Relaxed structures: WCo2Al

In WCo2Al, the spins of the Co atoms were started parallel, alternating in sign from one plane of Co to the next, or absent. The atoms, the lattice and the sizes of the moments relaxed in each state.

WCo2Al (Fm-3m), spins ferromagnetic, unstable to distortion according to a learned potential, relaxed in PBEsol (GPAW):
{"group": "Fm-3m", "cell": {"a": 5.826}, "sites": [["Al", "4a", 0, 0, 0], ["Co", "8c", 0.25, 0.25, 0.25], ["W", "4b", 0, 0, 0.5]]}

WCo2Al (started in Fm-3m), spins alternating (001) planes, relaxed in PBEsol (GPAW):
{"group": "I4/mmm", "cell": {"a": 3.933, "c": 6.381}, "sites": [["Al", "2a", 0, 0, 0], ["Co", "4d", 0, 0.5, 0.25], ["W", "2b", 0, 0, 0.5]]}

WCo2Al (started in Fm-3m), spins alternating (110) planes, relaxed in PBEsol (GPAW):
{"group": "I4/mmm", "cell": {"a": 4.194, "c": 5.621}, "sites": [["Al", "2a", 0, 0, 0], ["Co", "4d", 0, 0.5, 0.25], ["W", "2b", 0, 0, 0.5]]}

WCo2Al (Fm-3m), spins alternating (111) planes, relaxed in PBEsol (GPAW):
{"group": "Fm-3m", "cell": {"a": 5.818}, "sites": [["Al", "4a", 0, 0, 0], ["Co", "8c", 0.25, 0.25, 0.25], ["W", "4b", 0, 0, 0.5]]}

WCo2Al (Fm-3m), no spin, relaxed in PBEsol (GPAW):
{"group": "Fm-3m", "cell": {"a": 5.815}, "sites": [["Al", "4a", 0, 0, 0], ["Co", "8c", 0.25, 0.25, 0.25], ["W", "4b", 0, 0, 0.5]]}
